Computed properties of WRu4Al3 (Pmmm)

This crystal was derived from NbRu4Al3 (Pmmm) by replacing Nb by W.

How was it computed?
Structure relaxed by r2SCAN in our DFT code. Also run on that structure: the hybrid HSE06 (our DFT code).

Computing times, on virtual CPUs of a shared AMD EPYC server
Method | k-points | One run
r2SCAN (our DFT code) | 12×9×4 | 46 s on 1 CPU
MS1 (VASP) | 12×9×4 | not given
SCAN (VASP) | 12×9×4 | not given
HSE06 (our DFT code) | 10×7×3 | 42 s on 4 CPUs
One run is the wall time to compute the 8-atom cell from scratch, at fixed geometry with those k-points, plus any analysis of its bands, orbitals and charges, which differs between methods.

The resistivity is only the part that phonons cause in a perfect, ordered crystal, by the Boltzmann equation with harmonic phonons and no thermal expansion. In tests, half of 74 compounds measured 1.1 to 2 times r2SCAN's value, or 1.2 to 2.1 times PBEsol's, in part from their defects. A quarter measured more, carbides often several times as much, and a few about a third less than was computed. Spin-orbit coupling is left out, and can matter with W: in tests with Ta, W, Re, Ir and Pt, leaving it out put the resistivity 4 to 36% low. The mean over directions is the inverse of the mean conductivity, and is near a polycrystal's value. HSE06 tends to make a metal's bands too wide and its moments too large, so a GGA is often nearer to measurement. The density of states is a broadened average over interpolated bands, and can be 20% or more from the value at the Fermi level itself. A review of the runs doubts the density of states from HSE06 (our DFT code), as the k-mesh, or the interpolation on it, may be too coarse.

Where are the atoms?
data_WRu4Al3
_symmetry_space_group_name_H-M 'Pmmm'
_symmetry_Int_Tables_number 47
_cell_length_a 3.038
_cell_length_b 4.287
_cell_length_c 8.445
_cell_angle_alpha 90
_cell_angle_beta 90
_cell_angle_gamma 90
loop_
_atom_site_label
_atom_site_fract_x
_atom_site_fract_y
_atom_site_fract_z
Al1 0 0 0.5
Al2 0 0.5 0.2566
W1 0 0 0
Ru1 0.5 0.5 0
Ru2 0.5 0.5 0.5
Ru3 0.5 0 0.2462

What does the calculation predict?
Method | Volume per atom (Å³) | Resistivity from phonons at 300 K (mean over directions), in μΩ cm | Density of states at E_F (states/eV per atom)
r2SCAN | 13.75 | 17.0 | 0.39
HSE06 | n/a | n/a | 0.28

It has no band gap in r2SCAN, and the states at the Fermi level are mainly Ru d. It has none in HSE06 either.

What is known of its stability?
At 0 K, r2SCAN finds no imaginary vibration in a supercell of 192 atoms, though the machine-learned potential SevenNet-0 finds it unstable, with imaginary vibration in a supercell of 64 atoms (down to 76i cm⁻¹).